Relaxed structures: Ta4SeS

In a sheet of Ta4SeS, one S atom in 4 was replaced by P, Cl or Br. All runs used one cell of 24 atoms, in which the atoms and the in-plane lattice relaxed.

A sheet of Ta4SeS, relaxed in PBE (GPAW):
24
Lattice="6.7238 0 0 0 6.7238 0 0 0 20.1094" pbc="T T F"
S 1.681 1.681 6.496
S 5.043 1.681 6.496
S 1.681 5.043 6.496
S 5.043 5.043 6.496
Ta 0 0 7.497
Ta 3.362 0 7.497
Ta 0 3.362 7.497
Ta 3.362 3.362 7.497
Ta 1.681 1.681 9.182
Ta 5.043 1.681 9.182
Ta 1.681 5.043 9.182
Ta 5.043 5.043 9.182
Ta 0 0 10.71
Ta 3.362 0 10.71
Ta 0 3.362 10.71
Ta 3.362 3.362 10.71
Ta 1.681 1.681 12.346
Ta 5.043 1.681 12.346
Ta 1.681 5.043 12.346
Ta 5.043 5.043 12.346
Se 0 0 13.604
Se 3.362 0 13.604
Se 0 3.362 13.604
Se 3.362 3.362 13.604

P substituting for S in a sheet of Ta4SeS, 1 in 4, relaxed in PBE (GPAW):
24
Lattice="6.7229 0 0 0 6.7229 0 0 0 20.1094" pbc="T T F"
P 1.681 1.681 6.476
S 5.042 1.681 6.504
S 1.681 5.042 6.504
S 5.042 5.042 6.483
Ta 0.014 0.014 7.483
Ta 3.347 0.014 7.483
Ta 0.014 3.347 7.483
Ta 3.347 3.347 7.483
Ta 1.681 1.681 9.192
Ta 5.042 1.681 9.185
Ta 1.681 5.042 9.185
Ta 5.042 5.042 9.174
Ta 3.364 3.364 10.716
Ta 6.721 3.364 10.716
Ta 3.364 6.721 10.716
Ta 6.721 6.721 10.716
Ta 5.042 1.681 12.35
Ta 1.681 5.042 12.35
Ta 5.042 5.042 12.336
Ta 1.681 1.681 12.361
Se 0 0 13.611
Se 3.362 0 13.611
Se 0 3.362 13.611
Se 3.362 3.362 13.611

Cl substituting for S in a sheet of Ta4SeS, 1 in 4, relaxed in PBE (GPAW):
24
Lattice="6.6638 0 0 0 6.7323 0 0 0 20.1094" pbc="T T F"
Cl 1.652 2.489 5.485
S 4.984 4.985 6.541
S 4.984 1.615 6.558
S 1.652 5.22 6.614
Ta 0.053 3.256 7.438
Ta 3.251 3.256 7.438
Ta 3.341 0.001 7.621
Ta 6.626 0.001 7.621
Ta 1.652 1.653 9.205
Ta 4.984 1.686 9.229
Ta 1.652 5.005 9.241
Ta 4.984 5.018 9.201
Ta 3.318 3.339 10.77
Ta 6.649 3.339 10.77
Ta 3.321 6.704 10.778
Ta 6.646 6.704 10.778
Ta 1.652 1.646 12.413
Ta 4.984 1.646 12.42
Ta 1.652 5.005 12.406
Ta 4.984 5.011 12.42
Se 3.317 3.33 13.685
Se 6.65 3.33 13.685
Se 3.323 6.7 13.689
Se 6.645 6.7 13.689

Br substituting for S in a sheet of Ta4SeS, 1 in 4, relaxed in PBE (GPAW):
24
Lattice="6.6731 0 0 0 6.7243 0 0 0 20.1094" pbc="T T F"
Br 1.66 0.959 5.287
S 4.996 5.104 6.523
S 4.996 1.751 6.559
S 1.66 4.903 6.612
Ta 0.051 0.106 7.434
Ta 3.268 0.106 7.434
Ta 3.346 3.368 7.607
Ta 6.647 3.368 7.607
Ta 1.66 1.711 9.19
Ta 4.996 1.683 9.222
Ta 1.66 5.086 9.235
Ta 4.996 5.075 9.189
Ta 3.329 0.029 10.761
Ta 6.663 0.029 10.761
Ta 3.331 3.391 10.768
Ta 6.662 3.391 10.768
Ta 1.66 1.717 12.401
Ta 4.996 1.717 12.408
Ta 1.66 5.086 12.398
Ta 4.996 5.08 12.412
Se 3.328 0.035 13.675
Se 6.665 0.035 13.675
Se 3.332 3.394 13.679
Se 6.66 3.394 13.679
